Relaxed structures: GeSe

In a sheet of GeSe, every Ge atom was replaced by Cd, Sn or Pb. Each began in the structure of GeSe, and the atoms and the in-plane lattice relaxed within its symmetry.

A sheet of SnSe, relaxed in PBE (GPAW):
2
Lattice="3.9015 0 0 -1.9507 3.3788 0 0 0 14.5438" pbc="T T F"
Sn 0 0 6.492
Se 1.951 1.126 8.052
